Computed properties of CaCu4Bi2 (R-3m)

This crystal was modelled from CaCu4As2 (R-3m) by replacing As by Bi.

Our DFT code relaxed the cell in r2SCAN, with our DFT code's soft PAW datasets, plane waves to 500 eV, Gaussian smearing of 0.1 eV. A copy was also relaxed with the hybrid HSE06 (our DFT code), PBEsol (our DFT code) and the machine-learned potential MACE-MPA-0.

Computing times, on virtual CPUs of a shared AMD EPYC server
Method | k-points | One run
r2SCAN (our DFT code) | 10×10×10 | 96 s on 1 CPU
r2SCAN (GPAW) | 10×10×10 | not given
PBEsol (our DFT code) | 10×10×10 | 74 s on 1 CPU
r2SCAN+SOC (our DFT code) | 10×10×10 | 77 s on 4 CPUs
HSE06 (our DFT code) | 8×8×8 | 33 s on 12 CPUs
MACE-MPA-0 | n/a | under 1 s on 1 CPU
One run is the wall time to compute the 7-atom cell from scratch, at fixed geometry with those k-points, plus any analysis of its bands, orbitals and charges, which differs between methods.

A machine-learned potential finds that this structure, once disturbed, distorts and gains at least 16 meV per atom. HSE06 tends to make a metal's bands too wide and its moments too large, so a GGA is often nearer to measurement. The density of states is a broadened average over interpolated bands, and can be 20% or more from the value at the Fermi level itself.

The crystal is trigonal, R-3m (No. 166, hexagonal axes), with a = 4.379 Å, c = 24.666 Å. Its sites are Ca 3a (0, 0, 0); Cu 6c (0, 0, 0.1441), 6c (0, 0, 0.4503); Bi 6c (0, 0, 0.2538).

At 0 K, r2SCAN finds no imaginary vibration at the zone centre, though r2SCAN in the program GPAW finds a vibration that is very soft or unstable.

Property | r2SCAN | HSE06 | PBEsol | MACE-MPA-0
Formation energy (eV/atom) | −0.091 | −0.190 | −0.076 | −0.070
Volume per atom (Å³) | 19.50 | 19.96 | 19.02 | 20.13
Density of states at E_F (states/eV per atom) | 0.29 | 0.17 | 0.34 | n/a
Highest phonon at Γ (cm⁻¹) | 168 | 163 | 179 | 165

It has no band gap in r2SCAN. It has none in HSE06 either.